FePt2Ni (P2/m)

This crystal was derived from FeCo2Ni (P2/m; itself made from Fe by substitution) by replacing Co by Pt.

How was it computed?
The geometry is from PBEsol (VASP, 500 eV cutoff) under symmetry constraints. Values from the machine-learned potential PET-OMat-S follow a separate relaxation.

Computing times, on virtual CPUs of a shared server
Method | k-points | One run
PBEsol (VASP) | 10×15×10 | 2.4 min on 6 CPUs
SCAN (VASP) | 10×15×10 | 11 min on 6 CPUs
PET-OMat-S | n/a | under 1 s on 1 CPU
One run is the wall time to compute the 4-atom cell from scratch, at fixed geometry with those k-points, plus any analysis of its bands, orbitals and charges, which differs between methods.

The plasma energy is the unscreened one, from the bands' slopes on the Fermi surface, which was sampled on a fine grid of its own, and not on the k-mesh. It is not the plasmon's energy, which is shifted by transitions between bands. Among metals that have been measured, Drude fits to optical data mostly come within 10% of such values for simple and noble metals. They are up to about 40% lower for transition metals and their compounds, and lower still for strongly correlated ones. The mean over directions is a root mean square. Spin-orbit coupling can matter with Pt: in tests on metals with 5d elements, it lowered the plasma energy by 5% typically and 17% at most. Bulk FePt2Ni was computed with parallel spins. At its relaxed geometry under PBEsol, one antiparallel start ends about 20 meV per magnetic atom higher, and no other order was tried.

What does the calculation predict?
Property | Method and value
Formation energy (eV/atom) | PBEsol gives −0.104, PET-OMat-S gives −0.131
Spin moment per atom (μB) | PBEsol gives 1.07
Volume per atom (Å³) | PBEsol gives 13.28, PET-OMat-S gives 13.78
Drude plasma energy (mean over directions), in eV | PBEsol gives 6.23

It has no band gap in PBEsol, and the states at the Fermi level are mainly Pt d, Fe d and Ni d.

What has been measured?
A sample of this composition has been made, with a cell that fits P4/mmm (quoted by Stevens et al., 1978).

What is known of its stability?
At 0 K, PET-OMat-S finds no imaginary vibration in a supercell of 64 atoms.

Where are the atoms?
The crystal is monoclinic (P2/m). Its primitive cell in extended XYZ format, in Å:
4
Lattice="4.6516 0 -0.0149 0 2.693 0 -1.5638 0 4.2467" pbc="T T T"
Fe -0.782 1.346 2.123
Pt 0 0 0
Pt 2.326 1.346 -0.007
Ni 1.544 0 2.116